Magnetic moments of Ca2VOF6 (Cc)

The starting structure is that of Ba2TiOF6 (Cc), with Ti replaced by V, and Ba replaced by Ca.

Method
VASP relaxed the atoms and the lattice in PBE+U, with PBE PAW potentials (O, F, Ca_pv, V_pv), a 520 eV cutoff, Gaussian smearing of 0.05 eV, U = 3.25 eV on V d and 4×4×4 k-points along the computed cell's own vectors. r2SCAN was run once at that geometry, with no U, from the same starting spins. The spins are collinear and spin–orbit coupling is left out, so no moment has an orbital part. An atom's moment is the part within a sphere round it, so the atoms' moments needn't add up to the cell's. In a test, such moments on V to Ni lay typically 0.2 to 0.4 μB from measured ordered moments. In a test, a search of spin orders like the one below ended with antiparallel spins for three in four known antiferromagnets, and with parallel ones for seven in eight ferromagnets.

Computing times, on virtual CPUs of a shared server
Method | k-points | Work | Runs | Total CPU time
PBE+U (VASP) | 4×4×4 | 1 cell of 20 atoms, relaxed | 31 | 25 h
r2SCAN (VASP) | 4×4×4 | 1 cell of 20 atoms, fixed geometry | 1 | 1.9 h
A total includes any relaxation, mostly from another method's geometry, and further runs for band edges, spin states, other properties or references, whose cells and meshes can differ.

The atoms moved far, or the cell changed much in shape, as it relaxed. So its bonds may not be those of the starting structure. The PBE+U formation energy is against the pure elements, each relaxed by the same method but with no U on V. It includes the fitted corrections of Wang et al. (2021) that the Materials Project uses: −0.687 eV for each O, −0.462 eV for each F and −1.700 eV for each V. In a test on known compounds, such values lay typically 0.05 eV per atom from measured enthalpies, and over 0.18 in one case of ten. It doesn't show whether the crystal is stable against other compounds.

Results
Net spin moment of the 20-atom cell: PBE+U gives 2.00 μB, r2SCAN gives 2.00 μB
Formation energy: PBE+U gives −3.635 eV/atom
Volume: PBE+U gives 14.39 Å³ per atom

In PBE+U the state given has parallel spins, and a gap at the computed k-points. Its spins started with sizes of 3 μB on V. The crystal was first relaxed from a start with parallel spins, and one other pattern of signs was then tried at that geometry. The first state is the one given. The other had antiparallel spins that cancel, and lay within 1 meV per atom of V of it, above or below. So small a difference leaves the true order open. The relaxation kept the symmetry of the atoms and their starting spins. Any distortions of under 0.02 Å were then averaged out.

Structure
The crystal is monoclinic, Cc (No. 9), with a = 11.302 Å, b = 8.736 Å, c = 6.971 Å, β = 123.3°. These and the sites are of the conventional cell, and the computed one has 20 atoms.

Element | Site | Position | Spin moment in PBE+U (μB) | Spin moment in r2SCAN (μB)
O | 4a | 0.3510, 0.0811, 0.3562 | −0.09 | −0.11
F | 4a | 0.3822, 0.4900, 0.0065 | 0.00 | 0.00
F | 4a | 0.0298, 0.3975, 0.3017 | 0.00 | 0.01
F | 4a | 0.2592, 0.2086, 0.6256 | 0.01 | 0.01
F | 4a | 0.4381, 0.1669, 0.1018 | 0.00 | 0.01
F | 4a | 0.1511, 0.0582, 0.9016 | 0.01 | 0.02
F | 4a | 0.1951, 0.3658, 0.0743 | 0.00 | 0.00
Ca | 4a | 0.1627, 0.5883, 0.2140 | 0.00 | 0.00
Ca | 4a | 0.4441, 0.3482, 0.3350 | 0.00 | 0.00
V | 4a | 0.3375, 0.0168, 0.6283 | 1.04 | 1.04